Fe3CoPtNi7 (Pmmm)

The starting structure is that of Ni3Fe (Pm-3m), with 1/9 of the Ni replaced by Co and 1/9 of the Ni replaced by Pt in one ordered arrangement.

The geometry is from PBEsol (our DFT code, 420 eV cutoff) under symmetry constraints. Values from the hybrid HSE06 (our DFT code) and the machine-learned potential MACE-MPA-0 follow a separate relaxation.

Computing times, on virtual CPUs of a shared AMD EPYC server
Method | k-points | One run
PBEsol (our DFT code) | 10×10×3 | 1.9 min on 1 CPU
r2SCAN (VASP) | 10×10×3 | not given
rMS-RPBEl (VASP) | 10×10×3 | not given
HSE12s (our DFT code) | 10×10×3 | 98 s on 16 CPUs
HSE06 (our DFT code) | 10×10×3 | 94 s on 16 CPUs
MACE-MPA-0 | n/a | 1 s on 1 CPU
PBEsol+DMFT (w2dynamics) | 10×10×4 | not given
One run is the wall time to compute the 12-atom cell from scratch, at fixed geometry with those k-points, plus any analysis of its bands, orbitals and charges, which differs between methods. DMFT's k-points and times are for primitive cells, which can have fewer atoms, and one run covers its bands and all the iterations of its loop.

HSE06 tends to make a metal's bands too wide and its moments too large, so a GGA is often nearer to measurement. The density of states is a broadened average over interpolated bands, and can be 20% or more from the value at the Fermi level itself. The spins were started parallel, and another order may lie lower.

{"space_group": "Pmmm (No. 47)", "abc_angstrom": [3.529, 3.572, 10.537], "angles": [90, 90, 90], "sites": [["Fe", "1a", 0, 0, 0], ["Fe", "2q", 0, 0, 0.3248], ["Co", "1d", 0.5, 0, 0.5], ["Ni", "2r", 0, 0.5, 0.162], ["Ni", "2s", 0.5, 0, 0.1619], ["Ni", "1f", 0.5, 0.5, 0], ["Ni", "2t", 0.5, 0.5, 0.325], ["Pt", "1g", 0, 0.5, 0.5]]}

Property | PBEsol | HSE06 | MACE-MPA-0
Formation energy (eV/atom) | −0.090 | −0.314 | −0.099
Spin moment per atom (μB) | 1.26 | 1.50 | n/a
Volume per atom (Å³) | 11.07 | 11.74 | 11.67
Bulk modulus (GPa) | 227 | n/a | 210
Density of states within 0.4 eV of E_F (states/eV per atom) | 0.85 | 0.19 | n/a
Shear modulus (GPa) | 113 | n/a | 101

It has no band gap in PBEsol, and the states at the Fermi level are mainly Ni d and Fe d. It has none in HSE12s or HSE06 either. The force field EAM disagrees on the shear modulus, giving 63 GPa. Dynamical mean-field theory (PBEsol+DMFT in w2dynamics; U = 7.3 eV and J = 0.88 eV on Co d; U = 6.6 eV and J = 0.82 eV on Fe d; U = 8.5 eV and J = 0.93 eV on Ni d) describes the paramagnet at 600 K. Such results depend on U and J. The paramagnet is a bad metal, in which d electrons of Fe scatter too strongly to form quasiparticles, so it has no mass enhancement. It has unscreened d moments of up to 2.6 μB.

At 0 K, PBEsol finds no imaginary vibration at the zone centre.